Relaxed structures: Mn2FeNi

In Mn2FeNi, one Mn atom in 16 (site 1 of 2) was replaced by Co or W. All runs used one cell of 32 atoms, in which the atoms and the lattice relaxed.

Mn2FeNi (I-4m2), spin-polarized, relaxed in r2SCAN:
{"group": "I-4m2", "cell": {"a": 3.636, "c": 7.784}, "sites": [["Fe", "2b", 0, 0, 0.5], ["Mn", "2a", 0, 0, 0], ["Mn", "2c", 0, 0.5, 0.25], ["Ni", "2d", 0, 0.5, 0.75]]}

Co substituting for Mn (site 1 of 2) in Mn2FeNi (I-4m2), 1 in 16, spin-polarized, relaxed in r2SCAN:
{"group": "P-4m2", "cell": {"a": 7.213, "c": 7.847}, "sites": [["Co", "1a", 0, 0, 0], ["Fe", "1c", 0.5, 0.5, 0.5], ["Fe", "1d", 0, 0, 0.5], ["Fe", "2g", 0, 0.5, 0.508], ["Fe", "4h", 0.2394, 0.2394, 0], ["Mn", "1b", 0.5, 0.5, 0], ["Mn", "2g", 0, 0.5, 0.9924], ["Mn", "4i", 0.2483, 0.2483, 0.5], ["Mn", "4j", 0, 0.2402, 0.7516], ["Mn", "4k", 0.2482, 0.5, 0.25], ["Ni", "4j", 0, 0.2523, 0.2485], ["Ni", "4k", 0.2487, 0.5, 0.7499]]}

Co substituting for Mn (site 1 of 2) in Mn2FeNi (I-4m2), 1 in 16, spin-polarized, relaxed in PBEsol (doubtful):
{"group": "P-4m2", "cell": {"a": 6.985, "c": 7.021}, "sites": [["Co", "1a", 0, 0, 0], ["Fe", "1c", 0.5, 0.5, 0.5], ["Fe", "1d", 0, 0, 0.5], ["Fe", "2g", 0, 0.5, 0.4995], ["Fe", "4h", 0.248, 0.248, 0], ["Mn", "1b", 0.5, 0.5, 0], ["Mn", "2g", 0, 0.5, 0.001], ["Mn", "4i", 0.2504, 0.2504, 0.5], ["Mn", "4j", 0, 0.2495, 0.7481], ["Mn", "4k", 0.2502, 0.5, 0.2498], ["Ni", "4j", 0, 0.2479, 0.2497], ["Ni", "4k", 0.2499, 0.5, 0.7504]]}

W substituting for Mn (site 1 of 2) in Mn2FeNi (I-4m2), 1 in 16, spin-polarized, relaxed in r2SCAN:
{"group": "P-4m2", "cell": {"a": 7.232, "c": 7.849}, "sites": [["Fe", "1c", 0.5, 0.5, 0.5], ["Fe", "1d", 0, 0, 0.5], ["Fe", "2g", 0, 0.5, 0.5046], ["Fe", "4h", 0.2495, 0.2495, 0], ["Mn", "1b", 0.5, 0.5, 0], ["Mn", "2g", 0, 0.5, 0.0001], ["Mn", "4i", 0.2483, 0.2483, 0.5], ["Mn", "4j", 0, 0.2493, 0.7505], ["Mn", "4k", 0.2494, 0.5, 0.2509], ["Ni", "4j", 0, 0.25, 0.2517], ["Ni", "4k", 0.2497, 0.5, 0.7478], ["W", "1a", 0, 0, 0]]}

W substituting for Mn (site 1 of 2) in Mn2FeNi (I-4m2), 1 in 16, spin-polarized, relaxed in PBEsol (doubtful):
{"group": "P-4m2", "cell": {"a": 7.018, "c": 7.041}, "sites": [["Fe", "1c", 0.5, 0.5, 0.5], ["Fe", "1d", 0, 0, 0.5], ["Fe", "2g", 0, 0.5, 0.5], ["Fe", "4h", 0.2525, 0.2525, 0], ["Mn", "1b", 0.5, 0.5, 0], ["Mn", "2g", 0, 0.5, 0.9975], ["Mn", "4i", 0.2508, 0.2508, 0.5], ["Mn", "4j", 0, 0.2584, 0.7399], ["Mn", "4k", 0.2484, 0.5, 0.2504], ["Ni", "4j", 0, 0.2512, 0.2528], ["Ni", "4k", 0.2521, 0.5, 0.7495], ["W", "1a", 0, 0, 0]]}
